Relaxed structures: TlSn2Br5

In TlSn2Br5, one Tl atom in 4 was replaced by K, Cd or Pb. All runs used one cell of 32 atoms, in which the atoms and the lattice relaxed.

TlSn2Br5 (Fmmm), relaxed in PBEsol:
{"group": "Fmmm", "cell": {"a": 11.54, "b": 11.541, "c": 14.228}, "sites": [["Br", "8e", 0.25, 0.25, 0], ["Br", "16m", 0, 0.1593, 0.3622], ["Br", "16n", 0.1594, 0, 0.138], ["Sn", "8g", 0.1662, 0, 0.5], ["Sn", "8h", 0, 0.1661, 0], ["Tl", "8f", 0.25, 0.25, 0.25]]}

K substituting for Tl in TlSn2Br5 (Fmmm), 1 in 4, relaxed in PBEsol:
{"group": "C222", "cell": {"a": 11.544, "b": 14.279, "c": 11.545}, "sites": [["Br", "4g", 0, 0.2515, 0], ["Br", "4h", 0, 0.2493, 0.5], ["Br", "8l", 0.0904, 0.1124, 0.2498], ["Br", "8l", 0.0906, 0.3872, 0.2511], ["Br", "8l", 0.2489, 0.1125, 0.9097], ["Br", "8l", 0.2499, 0.3877, 0.5905], ["K", "2b", 0, 0.5, 0], ["Sn", "4k", 0.25, 0.25, 0.0837], ["Sn", "4k", 0.25, 0.25, 0.4164], ["Sn", "8l", 0.0837, 0.2496, 0.7496], ["Tl", "2a", 0, 0, 0], ["Tl", "2c", 0, 0.5, 0.5], ["Tl", "2d", 0, 0, 0.5]]}

Cd substituting for Tl in TlSn2Br5 (Fmmm), 1 in 4, spin-polarized, relaxed in PBEsol:
32
Lattice="-4.0676 4.0871 7.0949 4.0772 -4.088 7.1009 8.1436 8.174 0.0049" pbc="T T T"
Br 4.082 4.133 0.037
Br 1.252 2.826 1.954
Br 6.845 5.424 1.987
Cd 8.171 7.511 3.519
Tl 4.032 4.084 3.571
Br 2.785 1.336 5.145
Br -1.304 2.844 5.146
Br 1.284 5.417 5.141
Br 5.447 6.935 5.142
Br 6.864 2.801 5.153
Br 9.398 5.439 5.162
Sn 5.454 9.493 7.014
Br 4.03 -4.023 7.067
Sn 5.419 1.335 7.096
Sn 1.355 2.726 7.053
Sn 9.43 2.709 7.078
Br 4.075 4.137 7.09
Sn -1.421 5.388 7.125
Sn 2.718 6.788 7.107
Sn 2.768 -1.358 7.218
Br -0.019 0.073 7.161
Sn 6.812 5.46 7.193
Br 2.787 1.34 9.058
Br 6.834 2.822 9.068
Br -1.42 2.858 9.089
Br 1.288 5.42 9.073
Br 9.406 5.43 9.095
Br 5.356 6.902 9.091
Tl 0.016 0.045 10.653
Tl 4.05 4.103 10.662
Br 6.85 5.425 12.241
Br 1.311 2.836 12.256

Pb substituting for Tl in TlSn2Br5 (Fmmm), 1 in 4, relaxed in PBEsol:
32
Lattice="-4.0514 4.0486 7.1606 4.0468 -4.0495 7.1585 8.1182 8.1181 -0.0031" pbc="T T T"
Br 4.051 4.057 0.143
Br 1.208 2.555 2.016
Br 6.899 5.561 2.013
Tl 4.046 4.053 3.574
Pb 8.117 8.107 3.573
Br 2.551 1.213 5.138
Br -1.211 2.576 5.141
Br 9.31 5.54 5.134
Br 5.55 6.9 5.138
Br 6.836 2.73 5.175
Br 1.263 5.385 5.178
Br 4.05 4.058 7.009
Sn 9.429 2.741 7.113
Sn -1.324 5.377 7.115
Sn 2.741 -1.301 7.159
Sn 5.404 1.358 7.155
Sn 1.322 2.729 7.197
Sn 6.78 5.383 7.196
Sn 2.702 6.754 7.157
Sn 5.363 9.415 7.154
Br 8.111 8.115 7.378
Br 2.791 1.313 9.145
Br 6.773 2.794 9.134
Br 1.328 5.32 9.135
Br 5.313 6.802 9.144
Br -1.48 2.846 9.177
Br 9.582 5.269 9.174
Tl 4.049 4.056 10.736
Tl 8.112 8.113 10.732
Br 1.304 2.796 12.328
Br 6.794 5.317 12.328
Br 8.105 8.118 14.087
